Relaxed structures: Y2CrMoCSi2

In Y2CrMoCSi2, every Cr atom was replaced by Ti, Fe or Ta. Each began in the structure of Y2CrMoCSi2, and the atoms and the lattice relaxed within its symmetry.

Y2CrMoCSi2 (Cm), relaxed in PBEsol:
{"group": "Cm", "cell": {"a": 10.745, "b": 3.723, "c": 6.997, "beta": 125.33}, "sites": [["C", "2a", 0.0823, 0.5, 0.299], ["Cr", "2a", 0.2783, 0.5, 0.3714], ["Mo", "2a", 0.3679, 0, 0.2149], ["Si", "2a", 0.202, 0.5, 0.96], ["Si", "2a", 0.4311, 0, 0.621], ["Y", "2a", 0, 0, 0.0009], ["Y", "2a", 0.147, 0, 0.5896]]}

Y2CrMoCSi2 (Cm), relaxed in r2SCAN+rVV10:
{"group": "Cm", "cell": {"a": 10.777, "b": 3.758, "c": 7.044, "beta": 125.45}, "sites": [["C", "2a", 0.0821, 0.5, 0.2989], ["Cr", "2a", 0.2784, 0.5, 0.3715], ["Mo", "2a", 0.3673, 0, 0.2156], ["Si", "2a", 0.2029, 0.5, 0.9605], ["Si", "2a", 0.4313, 0, 0.6207], ["Y", "2a", 0.1472, 0, 0.5896], ["Y", "2a", 0.4996, 0.5, 0.0001]]}

Y2CrMoCSi2 (Cm), relaxed in HSE06:
{"group": "Cm", "cell": {"a": 10.731, "b": 3.733, "c": 7.048, "beta": 125.27}, "sites": [["C", "2a", 0.0816, 0.5, 0.2986], ["Cr", "2a", 0.2782, 0.5, 0.3722], ["Mo", "2a", 0.3675, 0, 0.2179], ["Si", "2a", 0.2038, 0.5, 0.9595], ["Si", "2a", 0.4314, 0, 0.6209], ["Y", "2a", 0.147, 0, 0.5879], ["Y", "2a", 0.4994, 0.5, 0.9998]]}

Y2CrMoCSi2 (Cm), relaxed in HSE12+SOC:
{"group": "Cm", "cell": {"a": 10.712, "b": 3.724, "c": 7.051, "beta": 125.23}, "sites": [["C", "2a", 0.0811, 0.5, 0.2984], ["Cr", "2a", 0.2782, 0.5, 0.3729], ["Mo", "2a", 0.3674, 0, 0.2187], ["Si", "2a", 0.2041, 0.5, 0.9586], ["Si", "2a", 0.4317, 0, 0.6212], ["Y", "2a", 0.1469, 0, 0.5874], ["Y", "2a", 0.4993, 0.5, 0.9995]]}

Y2TiMoCSi2 (Cm), relaxed in PBEsol:
{"group": "Cm", "cell": {"a": 11.093, "b": 3.778, "c": 7.076, "beta": 124.9}, "sites": [["C", "2a", 0.0723, 0.5, 0.2969], ["Mo", "2a", 0.3647, 0, 0.2056], ["Si", "2a", 0.2054, 0.5, 0.9544], ["Si", "2a", 0.4458, 0, 0.6335], ["Ti", "2a", 0.2784, 0.5, 0.3753], ["Y", "2a", 0.0016, 0, 0.0057], ["Y", "2a", 0.1405, 0, 0.5855]]}

Y2TiMoCSi2 (Cm), relaxed in r2SCAN+rVV10:
{"group": "Cm", "cell": {"a": 11.108, "b": 3.85, "c": 7.107, "beta": 125.09}, "sites": [["C", "2a", 0.0716, 0.5, 0.2961], ["Mo", "2a", 0.3639, 0, 0.2046], ["Si", "2a", 0.207, 0.5, 0.9559], ["Si", "2a", 0.4442, 0, 0.6321], ["Ti", "2a", 0.2792, 0.5, 0.376], ["Y", "2a", 0.003, 0, 0.0053], ["Y", "2a", 0.1398, 0, 0.5867]]}

Y2TiMoCSi2 (Cm), relaxed in HSE06:
{"group": "Cm", "cell": {"a": 11.083, "b": 3.856, "c": 7.091, "beta": 125.08}, "sites": [["C", "2a", 0.0714, 0.5, 0.2958], ["Mo", "2a", 0.3639, 0, 0.2046], ["Si", "2a", 0.2077, 0.5, 0.9572], ["Si", "2a", 0.4434, 0, 0.6304], ["Ti", "2a", 0.2791, 0.5, 0.3756], ["Y", "2a", 0.0039, 0, 0.0059], ["Y", "2a", 0.1393, 0, 0.5873]]}

Y2TiMoCSi2 (Cm), relaxed in HSE12+SOC:
{"group": "Cm", "cell": {"a": 11.064, "b": 3.859, "c": 7.082, "beta": 125.09}, "sites": [["C", "2a", 0.0713, 0.5, 0.2957], ["Mo", "2a", 0.3638, 0, 0.2047], ["Si", "2a", 0.2079, 0.5, 0.9573], ["Si", "2a", 0.4431, 0, 0.6301], ["Ti", "2a", 0.2792, 0.5, 0.3755], ["Y", "2a", 0.0043, 0, 0.0061], ["Y", "2a", 0.1391, 0, 0.5875]]}

Y2FeMoCSi2 (Cm), relaxed in PBEsol:
{"group": "Cm", "cell": {"a": 10.808, "b": 3.789, "c": 6.926, "beta": 127.49}, "sites": [["C", "2a", 0.086, 0.5, 0.3022], ["Fe", "2a", 0.2782, 0.5, 0.3813], ["Mo", "2a", 0.3749, 0, 0.2095], ["Si", "2a", 0.2036, 0.5, 0.9744], ["Si", "2a", 0.4172, 0, 0.5996], ["Y", "2a", 0.0049, 0, 0.9978], ["Y", "2a", 0.1438, 0, 0.592]]}

Y2FeMoCSi2 (Cm), relaxed in r2SCAN+rVV10:
{"group": "Cm", "cell": {"a": 10.876, "b": 3.827, "c": 6.966, "beta": 127.78}, "sites": [["C", "2a", 0.0859, 0.5, 0.3026], ["Fe", "2a", 0.2776, 0.5, 0.382], ["Mo", "2a", 0.3752, 0, 0.2086], ["Si", "2a", 0.205, 0.5, 0.9779], ["Si", "2a", 0.4157, 0, 0.5958], ["Y", "2a", 0.0055, 0, 0.9973], ["Y", "2a", 0.1437, 0, 0.5925]]}

Y2FeMoCSi2 (Cm), relaxed in HSE06:
{"group": "Cm", "cell": {"a": 10.98, "b": 3.803, "c": 6.978, "beta": 128.42}, "sites": [["C", "2a", 0.0876, 0.5, 0.3044], ["Fe", "2a", 0.2759, 0.5, 0.3836], ["Mo", "2a", 0.3774, 0, 0.2056], ["Si", "2a", 0.2051, 0.5, 0.9849], ["Si", "2a", 0.4119, 0, 0.5875], ["Y", "2a", 0.0084, 0, 0.9966], ["Y", "2a", 0.1424, 0, 0.5941]]}

Y2FeMoCSi2 (Cm), relaxed in HSE12+SOC:
{"group": "Cm", "cell": {"a": 10.995, "b": 3.8, "c": 6.968, "beta": 128.63}, "sites": [["C", "2a", 0.0879, 0.5, 0.3048], ["Fe", "2a", 0.276, 0.5, 0.3846], ["Mo", "2a", 0.3773, 0, 0.2034], ["Si", "2a", 0.2046, 0.5, 0.9868], ["Si", "2a", 0.4116, 0, 0.5857], ["Y", "2a", 0.0093, 0, 0.9966], ["Y", "2a", 0.1421, 0, 0.5949]]}

Y2TaMoCSi2 (Cm), relaxed in PBEsol:
{"group": "Cm", "cell": {"a": 11.181, "b": 3.793, "c": 7.121, "beta": 124.99}, "sites": [["C", "2a", 0.0697, 0.5, 0.2927], ["Mo", "2a", 0.3644, 0, 0.206], ["Si", "2a", 0.2061, 0.5, 0.9535], ["Si", "2a", 0.4476, 0, 0.6383], ["Ta", "2a", 0.279, 0.5, 0.3775], ["Y", "2a", 0.1429, 0, 0.587], ["Y", "2a", 0.4989, 0.5, 0.0019]]}

Y2TaMoCSi2 (Cm), relaxed in r2SCAN+rVV10:
{"group": "Cm", "cell": {"a": 11.206, "b": 3.836, "c": 7.171, "beta": 125.19}, "sites": [["C", "2a", 0.0701, 0.5, 0.2927], ["Mo", "2a", 0.3641, 0, 0.2064], ["Si", "2a", 0.2064, 0.5, 0.9544], ["Si", "2a", 0.4465, 0, 0.6373], ["Ta", "2a", 0.2795, 0.5, 0.3766], ["Y", "2a", 0.1434, 0, 0.5879], ["Y", "2a", 0.4987, 0.5, 0.0016]]}

Y2TaMoCSi2 (Cm), relaxed in HSE06:
{"group": "Cm", "cell": {"a": 11.202, "b": 3.833, "c": 7.168, "beta": 125.2}, "sites": [["C", "2a", 0.0697, 0.5, 0.2924], ["Mo", "2a", 0.3644, 0, 0.2069], ["Si", "2a", 0.2068, 0.5, 0.9551], ["Si", "2a", 0.4467, 0, 0.6366], ["Ta", "2a", 0.2791, 0.5, 0.3756], ["Y", "2a", 0.1434, 0, 0.5881], ["Y", "2a", 0.4985, 0.5, 0.0021]]}

Y2TaMoCSi2 (Cm), relaxed in HSE12+SOC:
{"group": "Cm", "cell": {"a": 11.188, "b": 3.831, "c": 7.164, "beta": 125.23}, "sites": [["C", "2a", 0.0698, 0.5, 0.2924], ["Mo", "2a", 0.3644, 0, 0.207], ["Si", "2a", 0.2068, 0.5, 0.9552], ["Si", "2a", 0.4466, 0, 0.6363], ["Ta", "2a", 0.2791, 0.5, 0.3754], ["Y", "2a", 0.1436, 0, 0.5884], ["Y", "2a", 0.4984, 0.5, 0.0021]]}

Y2TaMoCSi2 (Cm), held on the lattice of Y2CrMoCSi2, relaxed in r2SCAN:
{"group": "Cm", "cell": {"a": 10.797, "b": 3.77, "c": 7.062, "beta": 125.49}, "sites": [["C", "2a", 0.0701, 0.5, 0.2935], ["Mo", "2a", 0.3614, 0, 0.2034], ["Si", "2a", 0.2046, 0.5, 0.9512], ["Si", "2a", 0.4472, 0, 0.6405], ["Ta", "2a", 0.282, 0.5, 0.3784], ["Y", "2a", 0.1462, 0, 0.5909], ["Y", "2a", 0.4971, 0.5, 0.9989]]}

Y2TaMoCSi2 (Cm), held on the lattice of Y2CrMoCSi2, relaxed in PBEsol:
{"group": "Cm", "cell": {"a": 10.745, "b": 3.723, "c": 6.997, "beta": 125.33}, "sites": [["C", "2a", 0.0698, 0.5, 0.2936], ["Mo", "2a", 0.3614, 0, 0.2027], ["Si", "2a", 0.2046, 0.5, 0.9495], ["Si", "2a", 0.4479, 0, 0.6423], ["Ta", "2a", 0.2819, 0.5, 0.3793], ["Y", "2a", 0.146, 0, 0.5903], ["Y", "2a", 0.4972, 0.5, 0.9991]]}

Y2TaMoCSi2 (Cm), held on the lattice of Y2CrMoCSi2, relaxed in r2SCAN+rVV10:
{"group": "Cm", "cell": {"a": 10.777, "b": 3.758, "c": 7.044, "beta": 125.45}, "sites": [["C", "2a", 0.0701, 0.5, 0.2936], ["Mo", "2a", 0.3613, 0, 0.2031], ["Si", "2a", 0.2045, 0.5, 0.9507], ["Si", "2a", 0.4473, 0, 0.641], ["Ta", "2a", 0.2821, 0.5, 0.3786], ["Y", "2a", 0.1462, 0, 0.5909], ["Y", "2a", 0.4971, 0.5, 0.9988]]}

Y2TaMoCSi2 (Cm), held on the lattice of Y2CrMoCSi2, relaxed in HSE06:
{"group": "Cm", "cell": {"a": 10.732, "b": 3.733, "c": 7.048, "beta": 125.27}, "sites": [["C", "2a", 0.07, 0.5, 0.2938], ["Mo", "2a", 0.3616, 0, 0.2032], ["Si", "2a", 0.2045, 0.5, 0.951], ["Si", "2a", 0.4475, 0, 0.6408], ["Ta", "2a", 0.2818, 0.5, 0.3776], ["Y", "2a", 0.1464, 0, 0.5912], ["Y", "2a", 0.4969, 0.5, 0.9992]]}

Y2TaMoCSi2 (Cm), held on the lattice of Y2CrMoCSi2, relaxed in HSE12+SOC:
{"group": "Cm", "cell": {"a": 10.711, "b": 3.725, "c": 7.051, "beta": 125.23}, "sites": [["C", "2a", 0.0701, 0.5, 0.2938], ["Mo", "2a", 0.3616, 0, 0.2033], ["Si", "2a", 0.2044, 0.5, 0.9511], ["Si", "2a", 0.4474, 0, 0.6407], ["Ta", "2a", 0.2818, 0.5, 0.3773], ["Y", "2a", 0.1465, 0, 0.5913], ["Y", "2a", 0.4969, 0.5, 0.9993]]}
